Relaxed structures: CaTi4O8

The amount of N in CaTi4O8 was varied, by putting it in place of one O atom (site 2 of 2) in cells of 52 and 13 atoms. In each cell the atoms and the lattice relaxed.

CaTi4O8 (R-3m), relaxed in AM05+U (VASP):
{"group": "R-3m", "cell": {"a": 5.932, "c": 16.867}, "sites": [["Ca", "3a", 0, 0, 0], ["O", "6c", 0, 0, 0.2251], ["O", "18h", 0.0087, 0.5044, 0.7688], ["Ti", "3b", 0, 0, 0.5], ["Ti", "9d", 0, 0.5, 0.5]]}

CaTi4O8 (R-3m), relaxed in HSE06 (our DFT code):
{"group": "R-3m", "cell": {"a": 5.876, "c": 16.902}, "sites": [["Ca", "3a", 0, 0, 0], ["O", "6c", 0, 0, 0.2241], ["O", "18h", 0.0089, 0.5045, 0.7698], ["Ti", "3b", 0, 0, 0.5], ["Ti", "9d", 0, 0.5, 0.5]]}

CaTi4O8 (R-3m), relaxed in LDA (CP2K):
{"group": "R-3m", "cell": {"a": 5.794, "c": 16.642}, "sites": [["Ca", "3a", 0, 0, 0], ["O", "6c", 0, 0, 0.226], ["O", "18h", 0.0065, 0.5032, 0.7685], ["Ti", "3b", 0, 0, 0.5], ["Ti", "9d", 0, 0.5, 0.5]]}

N substituting for O (site 2 of 2) in CaTi4O8 (R-3m), 3.12% N, relaxed in r2SCAN (our DFT code):
52
Lattice="5.9038 -3.4085 5.6091 -0.0091 6.8106 5.6147 -5.9027 -3.3974 5.6147" pbc="T T T"
Ca -0.001 0.001 0.032
O 1.428 -0.825 1.745
O -1.448 -0.828 1.77
O -0.006 1.668 1.77
Ti -2.934 -1.715 2.84
Ti 0.024 -1.697 2.844
Ti 2.961 -1.71 2.831
Ti 1.481 0.828 2.844
Ti -1.491 0.861 2.836
Ti 0.018 3.398 2.84
O -0.007 0.004 3.814
O -1.418 -4.248 7.312
O 0.012 -1.767 7.326
N -1.518 0.876 7.3
O 1.536 0.874 7.326
O 2.969 3.352 7.312
O 1.457 -4.245 7.378
O -2.975 -1.748 7.431
O -4.439 0.875 7.352
O 4.405 0.861 7.378
O -2.977 3.407 7.352
O 0.026 3.45 7.431
O 2.956 -1.707 7.45
Ti -2.888 0 8.309
Ti -0.046 0.027 8.331
Ti -1.444 2.501 8.309
Ti -1.505 -2.61 8.411
Ti 1.449 -2.55 8.414
Ti 2.932 0.02 8.414
Ti 1.508 2.609 8.411
Ti -4.408 2.545 8.481
O -0.008 -3.399 9.404
O -1.492 -0.853 9.441
O 1.508 -0.871 9.449
O -2.943 1.699 9.372
O -0.008 1.719 9.441
O 2.94 1.706 9.404
O 2.926 -3.363 9.496
O -2.956 -3.324 9.545
O -4.426 -0.853 9.48
O 4.375 -0.853 9.496
O 1.401 4.222 9.545
O -1.475 4.26 9.48
Ca 2.865 -1.654 11.218
Ca -2.924 -1.643 11.209
Ca -0.039 3.354 11.209
O -0.003 0.002 13.075
Ti -1.484 -0.817 14.045
Ti -0.034 1.694 14.045
O 0 -1.664 15.125
O 1.441 0.832 15.125
O -1.428 0.825 15.157

N substituting for O (site 2 of 2) in CaTi4O8 (R-3m), 3.12% N, relaxed in PBEsol (our DFT code):
52
Lattice="5.8562 -3.3811 5.5932 -0.0087 6.7588 5.6002 -5.8576 -3.3719 5.6002" pbc="T T T"
Ca -0.001 0 0.03
O 1.422 -0.821 1.724
O -1.44 -0.823 1.754
O -0.007 1.658 1.754
Ti -2.916 -1.701 2.83
Ti 0.027 -1.686 2.832
Ti 2.938 -1.696 2.821
Ti -1.471 0.849 2.83
Ti 1.474 0.819 2.832
Ti 0.015 3.376 2.83
O -0.006 0.004 3.817
O -1.416 -4.214 7.278
O 1.446 -4.212 7.343
O 0.01 -1.748 7.297
O -4.407 0.866 7.32
N -1.498 0.865 7.282
O 1.519 0.865 7.297
O 4.371 0.854 7.343
O 2.941 3.333 7.278
O -2.953 3.384 7.32
O -2.953 -1.728 7.399
O 2.933 -1.694 7.423
O 0.02 3.421 7.399
Ti -2.875 0.003 8.302
Ti -0.045 0.026 8.313
Ti -1.44 2.488 8.302
Ti -0.034 -5.073 8.408
Ti -1.493 -2.585 8.385
Ti 1.439 -2.532 8.391
Ti 2.912 0.02 8.391
Ti -4.387 2.533 8.447
Ti 1.492 2.586 8.385
Ti 4.377 2.566 8.408
O -0.008 -3.371 9.391
O 1.49 -0.86 9.436
O -1.481 -0.845 9.429
O -2.925 1.689 9.357
O -0.008 1.705 9.429
O 2.916 1.692 9.391
O -2.93 -3.309 9.529
O 2.906 -3.342 9.48
O -4.388 -0.843 9.467
O 4.347 -0.845 9.48
O -1.464 4.222 9.467
O 1.4 4.192 9.529
Ca -2.905 -1.637 11.181
Ca 2.849 -1.645 11.19
Ca -0.035 3.334 11.181
O -0.003 0.002 13.024
O -0.002 -1.653 15.094
O -1.425 0.823 15.132
O 1.431 0.828 15.094

N substituting for O (site 2 of 2) in CaTi4O8 (R-3m), 3.12% N, relaxed in HSE06 (our DFT code) (doubtful: the cells may differ in a second way, such as a distortion that only some of them made, so their differences needn't come from the stated change):
52
Lattice="5.9168 -3.4161 5.6467 -0.0298 6.7812 5.6471 -5.8876 -3.3648 5.6471" pbc="T T T"
O -1.423 -0.811 1.832
O -0.009 1.638 1.832
O 1.437 -0.83 1.864
Ti -0.032 -1.659 2.931
Ti 2.955 -1.706 2.899
Ti 1.421 0.857 2.931
O -0.035 0.02 3.852
O -4.416 0.823 7.325
N -1.526 0.881 7.281
O -2.921 3.413 7.325
O -1.382 -4.271 7.383
O 0.019 -1.813 7.359
O 1.58 0.89 7.359
O 3.008 3.333 7.383
O 1.457 -4.27 7.473
O -2.982 -1.798 7.493
O 2.942 -1.699 7.481
O 4.426 0.874 7.473
O 0.067 3.482 7.493
Ti -2.81 -0.02 8.287
Ti -1.388 2.444 8.287
Ti -0.027 0.015 8.368
Ti -1.554 -2.667 8.47
Ti 1.404 -2.529 8.469
Ti 4.347 -2.51 8.461
Ti 2.893 0.049 8.469
Ti -5.797 0.149 8.478
Ti -4.366 2.52 8.527
Ti 1.532 2.679 8.47
Ti -3.028 4.946 8.478
O -2.887 1.667 9.371
O -0.002 -3.387 9.459
O 2.956 -3.341 9.481
O -1.482 -0.865 9.465
O 1.538 -0.888 9.48
O 4.371 -0.89 9.481
O -4.421 -0.815 9.496
O 0.008 1.716 9.465
O 2.933 1.695 9.459
O -1.505 4.236 9.496
O -3.002 -3.258 9.643
O 1.32 4.229 9.643
Ca 2.873 -1.659 11.293
Ca -2.879 -1.556 11.276
Ca -0.092 3.271 11.276
Ca -5.853 3.379 11.336
O -0.002 0.001 13.195
Ti -1.455 -0.817 14.159
Ti -0.02 1.669 14.159
O -0.038 -1.668 15.25
O -1.429 0.825 15.244
O 1.425 0.866 15.25

N substituting for O (site 2 of 2) in CaTi4O8 (R-3m), 12.5% N, relaxed in r2SCAN (our DFT code):
13
Lattice="-2.9633 5.125 0.0064 -5.92 0.0038 0.0064 -0.0039 -3.4119 5.6002" pbc="T T T"
N -4.453 -0.843 1.759
O -1.454 -0.829 1.756
O -5.929 1.677 1.762
O -2.93 1.692 1.837
Ti -4.418 0.808 2.731
Ti -8.829 3.425 2.738
Ti -5.929 3.423 2.803
Ti -7.372 0.842 2.905
O -5.918 0.003 3.801
O -4.435 2.56 3.833
O -2.97 0.046 3.886
O -7.445 2.553 3.892
Ca -0.131 -3.339 5.588

N substituting for O (site 2 of 2) in CaTi4O8 (R-3m), 12.5% N, relaxed in PBEsol (our DFT code):
13
Lattice="-2.9438 5.0901 0.0117 -5.8801 0.0044 0.0117 -0.0086 -3.3855 5.5821" pbc="T T T"
O -1.449 -0.824 1.734
O -5.891 1.671 1.746
N -4.42 -0.839 1.758
O -2.919 1.685 1.827
Ti -4.4 0.81 2.75
Ti -2.959 -1.682 2.785
Ti -8.782 3.41 2.761
Ti -7.338 0.846 2.868
O -5.886 0.008 3.801
O -4.402 2.542 3.841
O -2.949 0.043 3.885
O -7.392 2.537 3.897
Ca -0.098 -3.334 5.573

N substituting for O (site 2 of 2) in CaTi4O8 (R-3m), 12.5% N, relaxed in AM05+U (VASP):
13
Lattice="-2.9862 5.155 0.0209 -5.9575 0.0086 0.0209 -0.0149 -3.4223 5.6173" pbc="T T T"
N -4.488 -0.84 1.782
O -1.465 -0.833 1.75
O -5.969 1.693 1.771
O -2.971 1.715 1.852
Ti -3.008 -1.694 2.805
Ti -4.472 0.828 2.795
Ti -8.911 3.468 2.816
Ti -7.452 0.871 2.867
O -5.973 0.017 3.83
O -2.993 0.052 3.909
O -7.499 2.575 3.93
O -4.458 2.574 3.874
Ca -0.067 -3.392 5.613

N substituting for O (site 2 of 2) in CaTi4O8 (R-3m), 12.5% N, relaxed in HSE06 (our DFT code):
13
Lattice="-2.9745 5.1084 0.0054 -5.9113 0.0218 0.0054 0.0074 -3.3954 5.6357" pbc="T T T"
N -4.436 -0.83 1.789
O -1.428 -0.844 1.777
O -5.894 1.681 1.782
O -2.93 1.692 1.86
Ti -2.952 -1.687 2.837
Ti -4.425 0.811 2.755
Ti -8.826 3.449 2.76
Ti -7.377 0.868 2.885
O -5.914 0.023 3.804
O -2.99 0.067 3.899
O -7.464 2.578 3.904
O -4.437 2.562 3.853
Ca -0.099 -3.334 5.615

N substituting for O (site 2 of 2) in CaTi4O8 (R-3m), 12.5% N, relaxed in LDA (CP2K):
13
Lattice="-2.9199 5.0491 0.0025 -5.8326 0.0042 0.0025 0 -3.3632 5.5262" pbc="T T T"
N -4.378 -0.836 1.721
O -1.435 -0.817 1.722
O -5.843 1.656 1.725
O -2.88 1.663 1.796
Ti -4.353 0.801 2.695
Ti -8.703 3.374 2.697
Ti -2.927 -1.673 2.758
Ti -7.264 0.83 2.858
O -5.825 0 3.757
O -2.926 0.04 3.842
O -7.331 2.518 3.845
O -4.365 2.52 3.783
Ca -0.119 -3.295 5.516
